Orthorhombic MgBi2O6 from first principles

This crystal was modelled from MgBi2O6 (P42/mnm) by rearranging the Mg and Bi atoms into a pattern of space group Cmmm.

How was it computed?
We optimised the atoms and lattice with plane-wave r2SCAN in VASP, keeping the symmetry. We then ran the hybrid HSE06 (VASP) on the result. For comparison we relaxed it with the machine-learned potential MACE-MPA-0.

Computing times, on virtual CPUs of a shared Intel Xeon server
Method | k-points | One run
r2SCAN (VASP) | 5×5×2 | not given
r2SCAN (GPAW) | 5×5×2 | 24 min on 8 CPUs
SCAN (VASP) | 5×5×2 | not given
HSE06 (VASP) | 3×3×1 | not given
HSE12 (VASP) | 3×3×1 | not given
MACE-MPA-0 | n/a | under 1 s on 1 CPU
One run is the wall time to compute the 18-atom cell from scratch, at fixed geometry with those k-points, plus any analysis of its bands, orbitals and charges, which differs between methods.

Spin-orbit coupling is left out of the properties listed below, though the crystal holds Bi.

Where are the atoms?
data_MgBi2O6
_symmetry_space_group_name_H-M 'Cmmm'
_symmetry_Int_Tables_number 65
_cell_length_a 6.744
_cell_length_b 6.937
_cell_length_c 9.937
_cell_angle_alpha 90
_cell_angle_beta 90
_cell_angle_gamma 90
loop_
_atom_site_label
_atom_site_fract_x
_atom_site_fract_y
_atom_site_fract_z
O1 0 0.2999 0.1701
O2 0.1903 0 0.3345
O3 0 0.3099 0.5
O4 0.1976 0 0
Mg1 0 0 0.1569
Bi1 0 0.5 0.3239
Bi2 0 0 0.5
Bi3 0 0.5 0

What does the calculation predict?
Property | Method and value
Band gap (eV) | r2SCAN gives 0.00, HSE06 gives 0.28
Formation energy (eV/atom) | r2SCAN gives −1.367, MACE-MPA-0 gives −1.372
Volume per atom (Å³) | r2SCAN gives 12.91, MACE-MPA-0 gives 13.59
Bulk modulus (GPa) | MACE-MPA-0 gives 114

It has no band gap in r2SCAN. The hybrid HSE12 in the program VASP disagrees on the band gap, giving 0.68 eV.

What has been measured?
The measured band gap is 1.66 eV (Huang et al., 2024; one of 2 reports; on samples of about this composition whose sites are disordered), while HSE06 gives 0.28 eV.

What is known of its stability?
At 0 K, MACE-MPA-0 finds no imaginary vibration in a supercell of 72 atoms. In r2SCAN another ordering, of space group P42/mnm, lies 56 meV/atom lower.